Relaxed structures: Ga4BAs5

In Ga4BAs5, every B atom was replaced by Al or In. Each began in the structure of Ga4BAs5, and the atoms and the lattice relaxed within its symmetry.

Ga4BAs5 (I-4m2), relaxed in LDA (CP2K):
{"group": "I-4m2", "cell": {"a": 3.832, "c": 27.581}, "sites": [["As", "2d", 0, 0.5, 0.75], ["As", "4f", 0, 0.5, 0.145], ["As", "4f", 0, 0.5, 0.5396], ["B", "2a", 0, 0, 0], ["Ga", "4e", 0, 0, 0.1975], ["Ga", "4e", 0, 0, 0.4074]]}

Ga4AlAs5 (I-4m2), relaxed in HSE06 (our DFT code):
{"group": "I-4m2", "cell": {"a": 4.019, "c": 28.405}, "sites": [["Al", "2a", 0, 0, 0], ["As", "2d", 0, 0.5, 0.75], ["As", "4f", 0, 0.5, 0.15], ["As", "4f", 0, 0.5, 0.5498], ["Ga", "4e", 0, 0, 0.2], ["Ga", "4e", 0, 0, 0.4]]}

Ga4InAs5 (I-4m2), relaxed in LDA (CP2K):
{"group": "I-4m2", "cell": {"a": 4.032, "c": 28.597}, "sites": [["As", "2d", 0, 0.5, 0.75], ["As", "4f", 0, 0.5, 0.153], ["As", "4f", 0, 0.5, 0.5564], ["Ga", "4e", 0, 0, 0.2015], ["Ga", "4e", 0, 0, 0.3956], ["In", "2a", 0, 0, 0]]}
